Relaxed structures: InGa3Sb4

Biaxial strain was applied to InGa3Sb4 in the (0001) plane. Positive strain is tensile. The atoms and the rest of the lattice relaxed, so that the only stress is the imposed one.

InGa3Sb4 (P3m1), -3% biaxial strain in the (0001) plane, relaxed in PBEsol (ABINIT):
{"group": "P3m1", "cell": {"a": 4.251, "c": 14.668}, "sites": [["Ga", "1a", 0, 0, 0.2515], ["Ga", "1c", "2/3", "1/3", 0.0081], ["Ga", "1c", "2/3", "1/3", 0.4946], ["In", "1a", 0, 0, 0.7547], ["Sb", "1a", 0, 0, 0.4322], ["Sb", "1a", 0, 0, 0.9456], ["Sb", "1c", "2/3", "1/3", 0.1888], ["Sb", "1c", "2/3", "1/3", 0.6742]]}

InGa3Sb4 (P3m1), -1.5% biaxial strain in the (0001) plane, relaxed in PBEsol (ABINIT):
{"group": "P3m1", "cell": {"a": 4.316, "c": 14.558}, "sites": [["Ga", "1a", 0, 0, 0.2506], ["Ga", "1c", "2/3", "1/3", 0.0072], ["Ga", "1c", "2/3", "1/3", 0.4938], ["In", "1a", 0, 0, 0.7536], ["Sb", "1a", 0, 0, 0.4331], ["Sb", "1a", 0, 0, 0.9464], ["Sb", "1c", "2/3", "1/3", 0.1896], ["Sb", "1c", "2/3", "1/3", 0.6753]]}

InGa3Sb4 (P3m1), +1.5% biaxial strain in the (0001) plane, relaxed in PBEsol (ABINIT):
{"group": "P3m1", "cell": {"a": 4.448, "c": 14.355}, "sites": [["Ga", "1a", 0, 0, 0.2488], ["Ga", "1c", "2/3", "1/3", 0.0057], ["Ga", "1c", "2/3", "1/3", 0.4925], ["In", "1a", 0, 0, 0.7513], ["Sb", "1a", 0, 0, 0.4347], ["Sb", "1a", 0, 0, 0.9478], ["Sb", "1c", "2/3", "1/3", 0.1914], ["Sb", "1c", "2/3", "1/3", 0.6775]]}

InGa3Sb4 (P3m1), +3% biaxial strain in the (0001) plane, relaxed in PBEsol (ABINIT):
{"group": "P3m1", "cell": {"a": 4.513, "c": 14.265}, "sites": [["Ga", "1a", 0, 0, 0.2482], ["Ga", "1c", "2/3", "1/3", 0.0047], ["Ga", "1c", "2/3", "1/3", 0.4922], ["In", "1a", 0, 0, 0.75], ["Sb", "1a", 0, 0, 0.4357], ["Sb", "1a", 0, 0, 0.9481], ["Sb", "1c", "2/3", "1/3", 0.192], ["Sb", "1c", "2/3", "1/3", 0.6789]]}

InGa3Sb4 (P3m1), +3% biaxial strain in the (0001) plane, other dimensions held, relaxed in PBEsol (ABINIT):
{"group": "P3m1", "cell": {"a": 4.513, "c": 14.452}, "sites": [["Ga", "1a", 0, 0, 0.2487], ["Ga", "1c", "2/3", "1/3", 0.0052], ["Ga", "1c", "2/3", "1/3", 0.4927], ["In", "1a", 0, 0, 0.7505], ["Sb", "1a", 0, 0, 0.4352], ["Sb", "1a", 0, 0, 0.9476], ["Sb", "1c", "2/3", "1/3", 0.1915], ["Sb", "1c", "2/3", "1/3", 0.6784]]}
